Relaxed structures: Cs4Br3Cl

In Cs4Br3Cl, every Cs atom was replaced by K or Rb. Each began in the structure of Cs4Br3Cl, and the atoms and the lattice relaxed within its symmetry.

Cs4Br3Cl (Im-3m), relaxed in r2SCAN+D4:
{"group": "Im-3m", "cell": {"a": 8.525}, "sites": [["Br", "6b", 0, 0, 0.5], ["Cl", "2a", 0, 0, 0], ["Cs", "8c", 0.25, 0.25, 0.25]]}

K4Br3Cl (Im-3m), relaxed in r2SCAN+D4:
{"group": "Im-3m", "cell": {"a": 7.823}, "sites": [["Br", "6b", 0, 0, 0.5], ["Cl", "2a", 0, 0, 0], ["K", "8c", 0.25, 0.25, 0.25]]}

Rb4Br3Cl (Im-3m), relaxed in r2SCAN+D4:
{"group": "Im-3m", "cell": {"a": 8.132}, "sites": [["Br", "6b", 0, 0, 0.5], ["Cl", "2a", 0, 0, 0], ["Rb", "8c", 0.25, 0.25, 0.25]]}

Rb4Br3Cl (Im-3m), held on the lattice of Cs4Br3Cl, relaxed in PBEsol:
{"group": "Im-3m", "cell": {"a": 8.407}, "sites": [["Br", "6b", 0, 0, 0.5], ["Cl", "2a", 0, 0, 0], ["Rb", "8c", 0.25, 0.25, 0.25]]}

Rb4Br3Cl (Im-3m), held on the lattice of Cs4Br3Cl, relaxed in r2SCAN+D4:
{"group": "Im-3m", "cell": {"a": 8.525}, "sites": [["Br", "6b", 0, 0, 0.5], ["Cl", "2a", 0, 0, 0], ["Rb", "8c", 0.25, 0.25, 0.25]]}
